Relaxed structures: SrPtO3

In SrPtO3, every Sr atom was replaced by Mg or Ba. Each began in the structure of SrPtO3, and the atoms and the lattice relaxed within its symmetry.

SrPtO3 (Cmcm), relaxed in r2SCAN (VASP):
{"group": "Cmcm", "cell": {"a": 3.215, "b": 10.29, "c": 7.584}, "sites": [["O", "4c", 0, 0.0725, 0.25], ["O", "8f", 0, 0.3783, 0.0434], ["Pt", "4a", 0, 0, 0], ["Sr", "4c", 0, 0.2482, 0.75]]}

SrPtO3 (Cmcm), relaxed in LDA (Quantum ESPRESSO):
{"group": "Cmcm", "cell": {"a": 3.175, "b": 10.081, "c": 7.447}, "sites": [["O", "4c", 0, 0.0741, 0.25], ["O", "8f", 0, 0.3779, 0.0436], ["Pt", "4a", 0, 0, 0], ["Sr", "4c", 0, 0.2469, 0.75]]}

SrPtO3 (Cmcm), relaxed in optB88-vdW (SIESTA):
{"group": "Cmcm", "cell": {"a": 3.251, "b": 10.311, "c": 7.638}, "sites": [["O", "4c", 0, 0.0735, 0.25], ["O", "8f", 0, 0.377, 0.0432], ["Pt", "4a", 0, 0, 0], ["Sr", "4c", 0, 0.2497, 0.75]]}

MgPtO3 (Cmcm), unstable to distortion according to a learned potential, relaxed in LDA (Quantum ESPRESSO):
{"group": "Cmcm", "cell": {"a": 3.008, "b": 9.346, "c": 6.971}, "sites": [["Mg", "4c", 0, 0.2576, 0.75], ["O", "4c", 0, 0.0999, 0.25], ["O", "8f", 0, 0.3618, 0.0511], ["Pt", "4a", 0, 0, 0]]}

BaPtO3 (Cmcm), relaxed in LDA (Quantum ESPRESSO):
{"group": "Cmcm", "cell": {"a": 3.24, "b": 10.659, "c": 7.645}, "sites": [["Ba", "4c", 0, 0.2467, 0.75], ["O", "4c", 0, 0.0637, 0.25], ["O", "8f", 0, 0.3867, 0.0405], ["Pt", "4a", 0, 0, 0]]}

BaPtO3 (Cmcm), relaxed in optB88-vdW (SIESTA):
{"group": "Cmcm", "cell": {"a": 3.321, "b": 10.835, "c": 7.849}, "sites": [["Ba", "4c", 0, 0.2492, 0.75], ["O", "4c", 0, 0.0639, 0.25], ["O", "8f", 0, 0.3849, 0.0403], ["Pt", "4a", 0, 0, 0]]}

BaPtO3 (Cmcm), held on the lattice of SrPtO3, relaxed in r2SCAN (VASP):
{"group": "Cmcm", "cell": {"a": 3.215, "b": 10.291, "c": 7.584}, "sites": [["Ba", "4c", 0, 0.246, 0.75], ["O", "4c", 0, 0.0624, 0.25], ["O", "8f", 0, 0.3826, 0.0416], ["Pt", "4a", 0, 0, 0]]}

BaPtO3 (Cmcm), held on the lattice of SrPtO3, relaxed in LDA (Quantum ESPRESSO):
{"group": "Cmcm", "cell": {"a": 3.175, "b": 10.081, "c": 7.447}, "sites": [["Ba", "4c", 0, 0.2449, 0.75], ["O", "4c", 0, 0.0624, 0.25], ["O", "8f", 0, 0.3827, 0.0418], ["Pt", "4a", 0, 0, 0]]}
